Relaxed structures: Co3Ni2Si10

Biaxial strain was applied to Co3Ni2Si10 in the (001) plane. Positive strain is tensile. Indices refer to the conventional cell of the ordered crystal (C2/m). On the cubic axes of the simpler crystal in which Co and Ni aren't told apart, (001) is of the type {210}. The atoms and the rest of the lattice relaxed, so that the only stress is the imposed one.

Co3Ni2Si10 (C2/m), relaxed in PBEsol (VASP):
{"group": "C2/m", "cell": {"a": 11.903, "b": 5.322, "c": 8.425, "beta": 134.88}, "sites": [["Co", "2a", 0, 0, 0], ["Co", "4i", 0.1992, 0, 0.7983], ["Ni", "4i", 0.1007, 0.5, 0.4008], ["Si", "4h", 0, 0.2464, 0.5], ["Si", "8j", 0.1022, 0.2492, 0.9028], ["Si", "8j", 0.1984, 0.2492, 0.2959]]}

Co3Ni2Si10 (C2/m), -1.5% biaxial strain in the (001) plane, relaxed in PBEsol (VASP):
{"group": "C2/m", "cell": {"a": 11.721, "b": 5.243, "c": 8.373, "beta": 133.66}, "sites": [["Co", "2a", 0, 0, 0], ["Co", "4i", 0.0993, 0.5, 0.7982], ["Ni", "4i", 0.2001, 0, 0.5989], ["Si", "4h", 0, 0.2548, 0.5], ["Si", "8j", 0.097, 0.2476, 0.2954], ["Si", "8j", 0.1992, 0.2511, 0.0972]]}

Co3Ni2Si10 (C2/m), -3% biaxial strain in the (001) plane, relaxed in PBEsol (VASP):
{"group": "C2/m", "cell": {"a": 11.543, "b": 5.163, "c": 8.316, "beta": 132.35}, "sites": [["Co", "2a", 0, 0, 0], ["Co", "4i", 0.0996, 0.5, 0.798], ["Ni", "4i", 0.2002, 0, 0.5986], ["Si", "4h", 0, 0.2559, 0.5], ["Si", "8j", 0.0966, 0.2462, 0.2949], ["Si", "8j", 0.199, 0.2529, 0.0972]]}

Co3Ni2Si10 (C2/m), -4.5% biaxial strain in the (001) plane, relaxed in PBEsol (VASP):
{"group": "C2/m", "cell": {"a": 11.365, "b": 5.083, "c": 8.263, "beta": 130.97}, "sites": [["Co", "2a", 0, 0, 0], ["Co", "4i", 0.1, 0.5, 0.7978], ["Ni", "4i", 0.2004, 0, 0.5983], ["Si", "4h", 0, 0.2569, 0.5], ["Si", "8j", 0.096, 0.2448, 0.2942], ["Si", "8j", 0.1988, 0.2546, 0.0971]]}

Co3Ni2Si10 (C2/m), -4.5% biaxial strain in the (001) plane, other dimensions held, relaxed in PBEsol (VASP):
{"group": "C2/m", "cell": {"a": 11.365, "b": 5.083, "c": 8.236, "beta": 133.53}, "sites": [["Co", "2a", 0, 0, 0], ["Co", "4i", 0.1987, 0, 0.7981], ["Ni", "4i", 0.1012, 0.5, 0.4012], ["Si", "4h", 0, 0.2433, 0.5], ["Si", "8j", 0.1018, 0.254, 0.9024], ["Si", "8j", 0.1985, 0.2452, 0.2958]]}
